Computed properties of Zr4TiN5 (C2/m)

The starting structure is that of ZrN (Fm-3m), with 1/5 of the Zr replaced by Ti in one ordered arrangement.

Quantum ESPRESSO relaxed the cell in PBE, with GBRV 1.5 ultrasoft PBE pseudopotentials, cutoffs of 40 Ry for the orbitals and 320 Ry for the density, and Gaussian smearing of 0.1 eV. A copy was also relaxed with the machine-learned potential PET-OMat-S.

Computing times, on virtual CPUs of a shared server
Method | k-points | One run
PBE (Quantum ESPRESSO) | 10×10×10 | 2.3 min on 16 CPUs
PET-OMat-S | n/a | under 1 s on 1 CPU
One run is the wall time to compute the 10-atom cell from scratch, at fixed geometry with those k-points, plus any analysis of its bands, orbitals and charges, which differs between methods.

The density of states is a broadened average over interpolated bands, and can be 20% or more from the value at the Fermi level itself.

The crystal is monoclinic (C2/m). Its primitive cell in extended XYZ format, in Å:
10
Lattice="-3.2044 0 0 1.6022 5.3218 0 1.6022 1.4567 -6.8389" pbc="T T T"
N 1.602 4.778 -2.761
N 0 4.35 -5.423
N 0 2.428 -1.416
N -1.602 2.001 -4.078
N -1.602 0 0
Ti 0 3.389 -3.419
Zr 1.602 5.796 -4.759
Zr -1.602 3.865 -0.722
Zr 1.602 2.913 -6.117
Zr -1.602 0.983 -2.08

Formation energy (eV/atom): PBE gives −1.727, PET-OMat-S gives −1.779
Volume per atom (Å³): PBE gives 11.66, PET-OMat-S gives 11.69
Bulk modulus (GPa): PET-OMat-S gives 233
Density of states at E_F (states/eV per atom): PBE gives 0.38

It has no band gap in PBE, and the states at the Fermi level are mainly Zr d and Ti d.

At 0 K, PET-OMat-S finds no imaginary vibration in a supercell of 80 atoms.